Relaxed structures: Cd3Zn2Te5

In Cd3Zn2Te5, every Te atom was replaced by S or Se. Each began in the structure of Cd3Zn2Te5, and the atoms and the lattice relaxed within its symmetry.

Cd3Zn2Te5 (I-4m2), relaxed in PBEsol (VASP):
{"group": "I-4m2", "cell": {"a": 4.459, "c": 31.785}, "sites": [["Cd", "2b", 0, 0, 0.5], ["Cd", "4e", 0, 0, 0.303], ["Te", "2d", 0, 0.5, 0.75], ["Te", "4f", 0, 0.5, 0.1438], ["Te", "4f", 0, 0.5, 0.5532], ["Zn", "4e", 0, 0, 0.0985]]}

Cd3Zn2Te5 (I-4m2), relaxed in LDA (SIESTA):
{"group": "I-4m2", "cell": {"a": 4.391, "c": 31.389}, "sites": [["Cd", "2a", 0, 0, 0], ["Cd", "4e", 0, 0, 0.1971], ["Te", "2c", 0, 0.5, 0.25], ["Te", "4f", 0, 0.5, 0.0532], ["Te", "4f", 0, 0.5, 0.6439], ["Zn", "4e", 0, 0, 0.4015]]}

Cd3Zn2S5 (I-4m2), relaxed in PBEsol (VASP):
{"group": "I-4m2", "cell": {"a": 3.966, "c": 28.526}, "sites": [["Cd", "2b", 0, 0, 0.5], ["Cd", "4e", 0, 0, 0.3039], ["S", "2d", 0, 0.5, 0.75], ["S", "4f", 0, 0.5, 0.142], ["S", "4f", 0, 0.5, 0.5541], ["Zn", "4e", 0, 0, 0.0981]]}

Cd3Zn2S5 (I-4m2), relaxed in LDA (SIESTA):
{"group": "I-4m2", "cell": {"a": 3.914, "c": 28.067}, "sites": [["Cd", "2b", 0, 0, 0.5], ["Cd", "4e", 0, 0, 0.3039], ["S", "2d", 0, 0.5, 0.75], ["S", "4f", 0, 0.5, 0.142], ["S", "4f", 0, 0.5, 0.5541], ["Zn", "4e", 0, 0, 0.098]]}

Cd3Zn2Se5 (I-4m2), relaxed in PBEsol (VASP):
{"group": "I-4m2", "cell": {"a": 4.158, "c": 29.819}, "sites": [["Cd", "2b", 0, 0, 0.5], ["Cd", "4e", 0, 0, 0.3035], ["Se", "2d", 0, 0.5, 0.75], ["Se", "4f", 0, 0.5, 0.1427], ["Se", "4f", 0, 0.5, 0.5538], ["Zn", "4e", 0, 0, 0.0982]]}

Cd3Zn2Se5 (I-4m2), relaxed in r2SCAN (VASP):
{"group": "I-4m2", "cell": {"a": 4.183, "c": 30.061}, "sites": [["Cd", "2a", 0, 0, 0], ["Cd", "4e", 0, 0, 0.1964], ["Se", "2c", 0, 0.5, 0.25], ["Se", "4f", 0, 0.5, 0.0539], ["Se", "4f", 0, 0.5, 0.6426], ["Zn", "4e", 0, 0, 0.4017]]}

Cd3Zn2Se5 (I-4m2), relaxed in LDA (SIESTA):
{"group": "I-4m2", "cell": {"a": 4.104, "c": 29.324}, "sites": [["Cd", "2a", 0, 0, 0], ["Cd", "4e", 0, 0, 0.1965], ["Se", "2c", 0, 0.5, 0.25], ["Se", "4f", 0, 0.5, 0.0538], ["Se", "4f", 0, 0.5, 0.6426], ["Zn", "4e", 0, 0, 0.4018]]}
